Relaxed structures: Zn2PN3

The amount of Ni in Zn2PN3 was varied, by putting it in place of one P atom in cells of 48 and 24 atoms. In each cell the atoms and the lattice relaxed.

Ni substituting for P in Zn2PN3 (Cmc21), 12.5% Ni, spin-polarized, relaxed in r2SCAN:
48
Lattice="0 5.4254 4.9816 0 -5.4369 4.9944 9.3315 0 0" pbc="T T T"
N 4.666 0.73 1.577
N 3.219 -1.701 1.926
N 6.113 -1.701 1.926
N 1.352 1.065 2.011
N 7.98 1.065 2.011
P 0 1.849 2.421
Zn 1.517 -0.858 2.512
Ni 4.666 -0.881 2.462
Zn 7.815 -0.858 2.512
Zn 3.158 1.816 2.508
Zn 6.174 1.816 2.508
N 0 -3.367 4.144
N 0 2.066 4.141
N 4.666 -0.708 4.366
N 3.306 -3.764 4.481
N 6.025 -3.764 4.481
N 1.348 -1.067 4.508
N 7.983 -1.067 4.508
N 3.324 1.625 4.516
N 6.008 1.625 4.516
N 1.343 4.373 4.489
N 7.989 4.373 4.489
P 4.666 -4.539 4.898
P 0 -1.854 4.918
P 0 3.584 4.905
Zn 3.13 3.578 4.936
Zn 6.202 3.578 4.936
Zn 1.549 -4.564 5.005
Zn 7.783 -4.564 5.005
Zn 3.129 -1.848 5.033
Zn 6.202 -1.848 5.033
P 4.666 0.829 4.973
Zn 1.544 0.865 4.989
Zn 7.788 0.865 4.989
N 0 -2.074 6.638
N 0 3.361 6.632
N 4.666 0.671 6.705
N 3.314 -1.666 7.042
N 6.017 -1.666 7.042
N 1.342 1.053 6.989
N 7.989 1.053 6.989
P 4.666 -0.871 7.439
P 0 1.845 7.41
Zn 1.536 -0.877 7.487
Zn 7.796 -0.877 7.487
Zn 3.111 1.836 7.489
Zn 6.221 1.836 7.489
N 4.666 -0.647 9.141

Ni substituting for P in Zn2PN3 (Cmc21), 12.5% Ni, spin-polarized, relaxed in PBEsol:
48
Lattice="0 5.4038 4.9831 0 -5.4207 5.0018 9.2999 0 0" pbc="T T T"
N 4.65 0.736 1.58
N 3.202 -1.697 1.928
N 6.098 -1.697 1.928
N 1.357 1.055 2.007
N 7.943 1.055 2.007
P 0 1.839 2.422
Zn 1.51 -0.859 2.519
Ni 4.65 -0.878 2.469
Zn 7.79 -0.859 2.519
Zn 3.153 1.805 2.512
Zn 6.147 1.805 2.512
N 0 2.047 4.146
N 0 -3.367 4.153
N 4.65 -0.72 4.369
N 3.285 -3.749 4.48
N 6.015 -3.749 4.48
N 1.353 -1.061 4.506
N 7.947 -1.061 4.506
N 3.304 1.623 4.513
N 5.996 1.623 4.513
N 1.347 4.361 4.486
N 7.953 4.361 4.486
P 4.65 -4.523 4.906
P 0 -1.848 4.924
P 0 3.569 4.908
Zn 3.122 3.566 4.945
Zn 6.178 3.566 4.945
Zn 1.541 -4.549 5.017
Zn 7.758 -4.549 5.017
Zn 3.119 -1.845 5.043
Zn 6.181 -1.845 5.043
P 4.65 0.825 4.975
Zn 1.536 0.861 4.996
Zn 7.764 0.861 4.996
N 0 -2.062 6.648
N 0 3.352 6.639
N 4.65 0.674 6.711
N 3.293 -1.67 7.042
N 6.007 -1.67 7.042
N 1.347 1.039 6.988
N 7.953 1.039 6.988
P 4.65 -0.874 7.444
P 0 1.831 7.416
Zn 1.529 -0.879 7.499
Zn 7.771 -0.879 7.499
Zn 3.102 1.83 7.499
Zn 6.198 1.83 7.499
N 4.65 -0.659 9.151

Ni substituting for P in Zn2PN3 (Cmc21), 12.5% Ni, spin-polarized, relaxed in r2SCAN+rVV10:
48
Lattice="0 5.4113 4.9712 0 -5.4227 4.9839 9.3077 0 0" pbc="T T T"
N 4.654 0.729 1.577
N 3.209 -1.697 1.921
N 6.099 -1.697 1.921
N 1.351 1.062 2.006
N 7.957 1.062 2.006
P 0 1.844 2.418
Zn 1.513 -0.856 2.506
Ni 4.654 -0.88 2.46
Zn 7.795 -0.856 2.506
Zn 3.151 1.81 2.502
Zn 6.157 1.81 2.502
N 0 -3.36 4.139
N 0 2.059 4.135
N 4.654 -0.708 4.358
N 3.295 -3.754 4.47
N 6.012 -3.754 4.47
N 1.347 -1.063 4.497
N 7.96 -1.063 4.497
N 3.313 1.622 4.506
N 5.994 1.622 4.506
N 1.342 4.363 4.479
N 7.966 4.363 4.479
P 4.654 -4.527 4.89
P 0 -1.848 4.909
P 0 3.576 4.896
Zn 3.123 3.57 4.924
Zn 6.185 3.57 4.924
Zn 1.544 -4.551 4.994
Zn 7.764 -4.551 4.994
Zn 3.12 -1.844 5.022
Zn 6.187 -1.844 5.022
P 4.654 0.828 4.963
Zn 1.539 0.864 4.977
Zn 7.769 0.864 4.977
N 0 -2.066 6.627
N 0 3.355 6.621
N 4.654 0.671 6.692
N 3.303 -1.663 7.026
N 6.005 -1.663 7.026
N 1.341 1.05 6.973
N 7.967 1.05 6.973
P 4.654 -0.87 7.424
P 0 1.84 7.396
Zn 1.531 -0.875 7.47
Zn 7.777 -0.875 7.47
Zn 3.104 1.832 7.473
Zn 6.204 1.832 7.473
N 4.654 -0.648 9.124

Ni substituting for P in Zn2PN3 (Cmc21), 25% Ni, spin-polarized, relaxed in r2SCAN:
24
Lattice="0 -5.419 0.0268 4.6619 2.6849 5.0306 -4.6619 2.6849 5.0306" pbc="T T T"
N 0 -2.036 1.726
N -1.353 1.06 2.047
N 1.353 1.06 2.047
P 0 -3.569 2.484
Zn -1.527 -0.864 2.535
Zn 1.527 -0.864 2.535
N 0 2.056 4.172
N -1.361 -1.066 4.516
N 1.361 -1.066 4.516
N -3.327 1.618 4.553
N 3.327 1.618 4.553
P 0 -1.832 4.95
Zn -1.542 0.861 5.013
Zn 1.542 0.861 5.013
Zn -3.122 -1.866 5.088
Zn 3.122 -1.866 5.088
N 0 3.421 6.601
N -1.435 0.957 6.996
N 1.435 0.957 6.996
Ni 0 1.804 7.522
Zn -1.507 -0.941 7.605
Zn 1.507 -0.941 7.605
N 0 1.957 9.434
P 0 3.495 10.043

Ni substituting for P in Zn2PN3 (Cmc21), 25% Ni, spin-polarized, relaxed in PBEsol:
24
Lattice="0 -5.4067 0.0299 4.6442 2.676 5.0254 -4.6442 2.676 5.0254" pbc="T T T"
N 0 -2.028 1.727
N -1.357 1.047 2.04
N 1.357 1.047 2.04
P 0 -3.567 2.484
Zn -1.525 -0.869 2.535
Zn 1.525 -0.869 2.535
N 0 2.042 4.173
N -1.367 -1.059 4.508
N 1.367 -1.059 4.508
N -3.305 1.619 4.543
N 3.305 1.619 4.543
P 0 -1.825 4.951
Zn -1.534 0.858 5.014
Zn 1.534 0.858 5.014
Zn -3.112 -1.863 5.088
Zn 3.112 -1.863 5.088
N 0 3.428 6.602
N -1.43 0.942 6.991
N 1.43 0.942 6.991
Ni 0 1.803 7.517
Zn -1.498 -0.945 7.6
Zn 1.498 -0.945 7.6
N 0 1.94 9.422
P 0 3.484 10.032

Ni substituting for P in Zn2PN3 (Cmc21), 25% Ni, spin-polarized, relaxed in r2SCAN+rVV10:
24
Lattice="0 -5.4044 0.0273 4.6493 2.6773 5.0197 -4.6493 2.6773 5.0197" pbc="T T T"
N 0 -2.028 1.724
N -1.352 1.057 2.042
N 1.352 1.057 2.042
P 0 -3.56 2.48
Zn -1.524 -0.862 2.529
Zn 1.524 -0.862 2.529
N 0 2.047 4.165
N -1.36 -1.062 4.506
N 1.36 -1.062 4.506
N -3.316 1.614 4.542
N 3.316 1.614 4.542
P 0 -1.827 4.941
Zn -1.536 0.86 5.001
Zn 1.536 0.86 5.001
Zn -3.113 -1.861 5.077
Zn 3.113 -1.861 5.077
N 0 3.413 6.59
N -1.432 0.953 6.979
N 1.432 0.953 6.979
Ni 0 1.798 7.509
Zn -1.501 -0.94 7.588
Zn 1.501 -0.94 7.588
N 0 1.948 9.415
P 0 3.486 10.022
